Tetragonal Ag2ZnBr4 from first principles

This crystal was built from Ag2ZnCl4 (I-4) by replacing Cl by Br.

Our DFT code relaxed the cell in r2SCAN, with our DFT code's soft PAW datasets, plane waves to 500 eV, Gaussian smearing of 0.02 eV. A copy was also relaxed with the hybrid HSE06 (our DFT code), PBEsol (our DFT code) and the hybrid HISS+SOC (our DFT code).

Computing times, on virtual CPUs of a shared AMD EPYC server
Method | k-points | One run
r2SCAN (our DFT code) | 6×6×6 | 52 s on 1 CPU
PBEsol (our DFT code) | 6×6×6 | 34 s on 1 CPU
r2SCAN+SOC (our DFT code) | 6×6×6 | 47 s on 2 CPUs
HSE06 (our DFT code) | 3×3×3 | 49 s on 1 CPU
HISS+SOC (our DFT code) | 3×3×3 | 4.6 min on 2 CPUs
One run is the wall time to compute the 7-atom cell from scratch, at fixed geometry with those k-points, plus any analysis of its bands, orbitals and charges, which differs between methods. Semilocal runs correct the energies, forces and stresses of HSE06 (our DFT code) and HISS+SOC (our DFT code) for a coarse k-mesh, and a single run's time leaves them out.

The formation energy's elemental references include the Br2 molecule. HISS is a doubly range-separated hybrid on PBE, with exact exchange only at middle range. The HSE06 k-mesh is coarse, which can put its gap about 0.05 eV off.

Tetragonal, I-4 (No. 82), with a = 5.952 Å, c = 11.633 Å
Br 8g (0.209, 0.249, 0.3748)
Zn 2b (0, 0, 1/2)
Ag 2a (0, 0, 0), 2d (1/2, 0, 1/4)

Zn has 4 Br at 2.42 Å; Ag has 4 Br at 2.70 to 2.71 Å.

Property | Method and value
Band gap (eV) | r2SCAN gives 2.44, HSE06 gives 3.36, PBEsol gives 1.80, HISS+SOC gives 3.80
Formation energy (eV/atom) | r2SCAN gives −0.799, HSE06 gives −0.796, PBEsol gives −0.650
Volume per atom (Å³) | r2SCAN gives 29.44, HSE06 gives 31.21, PBEsol gives 28.14, HISS+SOC gives 30.69
Bulk modulus (GPa) | HSE06 gives 12, PBEsol gives 16, HISS+SOC gives 11
Harmonic-mean electron mass (m_e) | r2SCAN gives 0.295, HSE06 gives 0.313, PBEsol gives 0.252, HISS+SOC gives 0.316
Harmonic-mean hole mass (m_e) | r2SCAN gives 1.28, HSE06 gives 1.48, PBEsol gives 0.99, HISS+SOC gives 0.83
Long-wavelength refractive index | r2SCAN gives 1.92, PBEsol gives 2.07

In r2SCAN the gap is direct; the valence edge is mainly Br p and Ag d.

At 0 K, r2SCAN finds a vibration that is very soft or unstable, though local-orbital LDA in the program CP2K finds no imaginary vibration at the zone centre.